Relaxed structures: ScAlO3

A uniaxial stress strained ScAlO3 along [0001]. Positive strain is tensile. The atoms and the rest of the lattice relaxed, so that the only stress is the imposed one.

ScAlO3 (R32), -2% uniaxial strain along [0001], relaxed in PBEsol (VASP):
{"group": "R32", "cell": {"a": 5.093, "c": 13.295}, "sites": [["Al", "6c", 0, 0, 0.1034], ["O", "9d", 0, 0.2796, 0], ["O", "9e", 0, 0.6728, 0.5], ["Sc", "6c", 0, 0, 0.3922]]}

ScAlO3 (R32), -1% uniaxial strain along [0001], relaxed in PBEsol (VASP):
{"group": "R32", "cell": {"a": 5.081, "c": 13.431}, "sites": [["Al", "6c", 0, 0, 0.1032], ["O", "9d", 0, 0.2801, 0], ["O", "9e", 0, 0.6726, 0.5], ["Sc", "6c", 0, 0, 0.393]]}

ScAlO3 (R32), +2% uniaxial strain along [0001], relaxed in PBEsol (VASP):
{"group": "R32", "cell": {"a": 5.045, "c": 13.838}, "sites": [["Al", "6c", 0, 0, 0.1024], ["O", "9d", 0, 0.2818, 0], ["O", "9e", 0, 0.6718, 0.5], ["Sc", "6c", 0, 0, 0.3951]]}

ScAlO3 (R32), +2% uniaxial strain along [0001], other dimensions held, relaxed in PBEsol (VASP):
{"group": "R32", "cell": {"a": 5.068, "c": 13.838}, "sites": [["Al", "6c", 0, 0, 0.1025], ["O", "9d", 0, 0.2816, 0], ["O", "9e", 0, 0.6721, 0.5], ["Sc", "6c", 0, 0, 0.3948]]}
